Relaxed structures: RuIr3

In RuIr3, every Ru atom was replaced by Cu, Rh or Os. Each began in the structure of RuIr3, and the atoms and the lattice relaxed within its symmetry.

RuIr3 (Cmmm), relaxed in rev-vdW-DF2 (Quantum ESPRESSO):
{"group": "Cmmm", "cell": {"a": 5.429, "b": 7.68, "c": 2.712}, "sites": [["Ir", "2b", 0, 0.5, 0], ["Ir", "4f", 0.25, 0.25, 0.5], ["Ru", "2a", 0, 0, 0]]}

RuIr3 (Cmmm), relaxed in BEEF-vdW (VASP):
{"group": "Cmmm", "cell": {"a": 5.468, "b": 7.735, "c": 2.732}, "sites": [["Ir", "2b", 0, 0.5, 0], ["Ir", "4f", 0.25, 0.25, 0.5], ["Ru", "2a", 0, 0, 0]]}

RuIr3 (Cmmm), relaxed in HSEsol+SOC (our DFT code):
{"group": "Cmmm", "cell": {"a": 5.35, "b": 7.576, "c": 2.678}, "sites": [["Ir", "2b", 0, 0.5, 0], ["Ir", "4f", 0.25, 0.25, 0.5], ["Ru", "2a", 0, 0, 0]]}

RuIr3 (Cmmm), relaxed in HSE06 (our DFT code):
{"group": "Cmmm", "cell": {"a": 5.377, "b": 7.616, "c": 2.693}, "sites": [["Ir", "2b", 0, 0.5, 0], ["Ir", "4f", 0.25, 0.25, 0.5], ["Ru", "2a", 0, 0, 0]]}

RuIr3 (Cmmm), relaxed in LDA (SIESTA):
{"group": "Cmmm", "cell": {"a": 5.365, "b": 7.588, "c": 2.681}, "sites": [["Ir", "2b", 0, 0.5, 0], ["Ir", "4f", 0.25, 0.25, 0.5], ["Ru", "2a", 0, 0, 0]]}

CuIr3 (Cmmm), relaxed in rev-vdW-DF2 (Quantum ESPRESSO):
{"group": "Cmmm", "cell": {"a": 5.352, "b": 7.698, "c": 2.691}, "sites": [["Cu", "2a", 0, 0, 0], ["Ir", "2b", 0, 0.5, 0], ["Ir", "4f", 0.25, 0.25, 0.5]]}

CuIr3 (Cmmm), relaxed in BEEF-vdW (VASP):
{"group": "Cmmm", "cell": {"a": 5.401, "b": 7.782, "c": 2.709}, "sites": [["Cu", "2a", 0, 0, 0], ["Ir", "2b", 0, 0.5, 0], ["Ir", "4f", 0.25, 0.25, 0.5]]}

CuIr3 (Cmmm), relaxed in r2SCAN+SOC (our DFT code):
{"group": "Cmmm", "cell": {"a": 5.35, "b": 7.673, "c": 2.684}, "sites": [["Cu", "2a", 0, 0, 0], ["Ir", "2b", 0, 0.5, 0], ["Ir", "4f", 0.25, 0.25, 0.5]]}

CuIr3 (Cmmm), relaxed in HSEsol+SOC (our DFT code):
{"group": "Cmmm", "cell": {"a": 5.315, "b": 7.61, "c": 2.653}, "sites": [["Cu", "2a", 0, 0, 0], ["Ir", "2b", 0, 0.5, 0], ["Ir", "4f", 0.25, 0.25, 0.5]]}

CuIr3 (Cmmm), relaxed in HSE06 (our DFT code):
{"group": "Cmmm", "cell": {"a": 5.334, "b": 7.669, "c": 2.666}, "sites": [["Cu", "2a", 0, 0, 0], ["Ir", "2b", 0, 0.5, 0], ["Ir", "4f", 0.25, 0.25, 0.5]]}

CuIr3 (Cmmm), relaxed in LDA (SIESTA):
{"group": "Cmmm", "cell": {"a": 5.276, "b": 7.617, "c": 2.653}, "sites": [["Cu", "2a", 0, 0, 0], ["Ir", "2b", 0, 0.5, 0], ["Ir", "4f", 0.25, 0.25, 0.5]]}

RhIr3 (Cmmm), relaxed in r2SCAN (our DFT code):
{"group": "Cmmm", "cell": {"a": 5.418, "b": 7.669, "c": 2.709}, "sites": [["Ir", "2b", 0, 0.5, 0], ["Ir", "4f", 0.25, 0.25, 0.5], ["Rh", "2a", 0, 0, 0]]}

RhIr3 (Cmmm), relaxed in PBEsol (our DFT code):
{"group": "Cmmm", "cell": {"a": 5.396, "b": 7.64, "c": 2.698}, "sites": [["Ir", "2b", 0, 0.5, 0], ["Ir", "4f", 0.25, 0.25, 0.5], ["Rh", "2a", 0, 0, 0]]}

RhIr3 (Cmmm), relaxed in BEEF-vdW (VASP):
{"group": "Cmmm", "cell": {"a": 5.477, "b": 7.751, "c": 2.738}, "sites": [["Ir", "2b", 0, 0.5, 0], ["Ir", "4f", 0.25, 0.25, 0.5], ["Rh", "2a", 0, 0, 0]]}

RhIr3 (Cmmm), relaxed in r2SCAN+SOC (our DFT code):
{"group": "Cmmm", "cell": {"a": 5.421, "b": 7.676, "c": 2.711}, "sites": [["Ir", "2b", 0, 0.5, 0], ["Ir", "4f", 0.25, 0.25, 0.5], ["Rh", "2a", 0, 0, 0]]}

RhIr3 (Cmmm), relaxed in HSEsol+SOC (our DFT code):
{"group": "Cmmm", "cell": {"a": 5.367, "b": 7.591, "c": 2.678}, "sites": [["Ir", "2b", 0, 0.5, 0], ["Ir", "4f", 0.25, 0.25, 0.5], ["Rh", "2a", 0, 0, 0]]}

RhIr3 (Cmmm), relaxed in HSE06 (our DFT code):
{"group": "Cmmm", "cell": {"a": 5.392, "b": 7.623, "c": 2.695}, "sites": [["Ir", "2b", 0, 0.5, 0], ["Ir", "4f", 0.25, 0.25, 0.5], ["Rh", "2a", 0, 0, 0]]}

RhIr3 (Cmmm), relaxed in LDA (SIESTA):
{"group": "Cmmm", "cell": {"a": 5.367, "b": 7.595, "c": 2.685}, "sites": [["Ir", "2b", 0, 0.5, 0], ["Ir", "4f", 0.25, 0.25, 0.5], ["Rh", "2a", 0, 0, 0]]}

OsIr3 (Cmmm), relaxed in r2SCAN (our DFT code):
{"group": "Cmmm", "cell": {"a": 5.429, "b": 7.698, "c": 2.708}, "sites": [["Ir", "2b", 0, 0.5, 0], ["Ir", "4f", 0.25, 0.25, 0.5], ["Os", "2a", 0, 0, 0]]}

OsIr3 (Cmmm), relaxed in PBEsol (our DFT code):
{"group": "Cmmm", "cell": {"a": 5.41, "b": 7.669, "c": 2.699}, "sites": [["Ir", "2b", 0, 0.5, 0], ["Ir", "4f", 0.25, 0.25, 0.5], ["Os", "2a", 0, 0, 0]]}

OsIr3 (Cmmm), relaxed in BEEF-vdW (VASP):
{"group": "Cmmm", "cell": {"a": 5.479, "b": 7.768, "c": 2.733}, "sites": [["Ir", "2b", 0, 0.5, 0], ["Ir", "4f", 0.25, 0.25, 0.5], ["Os", "2a", 0, 0, 0]]}

OsIr3 (Cmmm), relaxed in r2SCAN+SOC (our DFT code):
{"group": "Cmmm", "cell": {"a": 5.431, "b": 7.699, "c": 2.71}, "sites": [["Ir", "2b", 0, 0.5, 0], ["Ir", "4f", 0.25, 0.25, 0.5], ["Os", "2a", 0, 0, 0]]}

OsIr3 (Cmmm), relaxed in HSEsol+SOC (our DFT code):
{"group": "Cmmm", "cell": {"a": 5.374, "b": 7.623, "c": 2.682}, "sites": [["Ir", "2b", 0, 0.5, 0], ["Ir", "4f", 0.25, 0.25, 0.5], ["Os", "2a", 0, 0, 0]]}

OsIr3 (Cmmm), relaxed in HSE06 (our DFT code):
{"group": "Cmmm", "cell": {"a": 5.399, "b": 7.657, "c": 2.696}, "sites": [["Ir", "2b", 0, 0.5, 0], ["Ir", "4f", 0.25, 0.25, 0.5], ["Os", "2a", 0, 0, 0]]}

OsIr3 (Cmmm), relaxed in LDA (SIESTA):
{"group": "Cmmm", "cell": {"a": 5.383, "b": 7.628, "c": 2.686}, "sites": [["Ir", "2b", 0, 0.5, 0], ["Ir", "4f", 0.25, 0.25, 0.5], ["Os", "2a", 0, 0, 0]]}
